Crystal record: Al3GaS4Se2 (Cm)

Al3GaS4Se2 was modelled from Ga2S2Se (I41md) by replacing 75% of the Ga by Al in an ordered pattern.

r2SCAN: meta-GGA DFT (VASP), gave the structure
HSE06: hybrid DFT (VASP), at the r2SCAN geometry
PBEsol: plane-wave DFT (GPAW), relaxed for itself

Computing times, on virtual CPUs of a shared Intel Xeon server
Method | k-points | One run
r2SCAN (VASP) | 5×5×5 | not given
PBEsol (GPAW) | 5×5×5 | 3 min on 2 CPUs
r2SCAN-L (VASP) | 5×5×5 | not given
DSH (VASP) | 3×3×3 | not given
HSE06 (VASP) | 3×3×3 | not given
One run is the wall time to compute the 10-atom cell from scratch, at fixed geometry with those k-points, plus any analysis of its bands, orbitals and charges, which differs between methods. One run of DSH (VASP) leaves out the run for its permittivity.

The formation energy's elemental references include the S8 molecule.

The crystal is monoclinic (Cm). Its primitive cell in POSCAR format:
Al3GaS4Se2
1.0
-3.4281 3.4419 5.2173
3.4281 -3.4313 5.2103
3.4281 3.4313 -5.2103
S Ga Al Se
4 1 3 2
Direct
0.4726 0.2192 0.2534
0.9661 0.2134 0.2456
0.9585 0.2153 0.7432
0.9661 0.7205 0.7527
0.2301 0.9993 0.2308
0.7491 0.0258 0.2744
0.7756 0.9987 0.7769
0.7491 0.4747 0.7233
0.6145 0.6184 0.9961
0.3678 0.8643 0.5035

At 0 K, PBEsol finds no imaginary vibration at the zone centre.

Property | r2SCAN | HSE06 | PBEsol
Band gap (eV) | 2.95 | 3.61 | 2.38
Formation energy (eV/atom) | −1.079 | n/a | −0.894
Volume per atom (Å³) | 24.57 | n/a | 24.13
Bulk modulus (GPa) | 33 | n/a | 29
Harmonic-mean electron mass (m_e) | 0.464 | n/a | 0.428
Harmonic-mean hole mass (m_e) | 1.97 | n/a | n/a

In r2SCAN the gap is indirect; the valence edge is mainly Se p; the conduction edge is mainly Ga s and S p.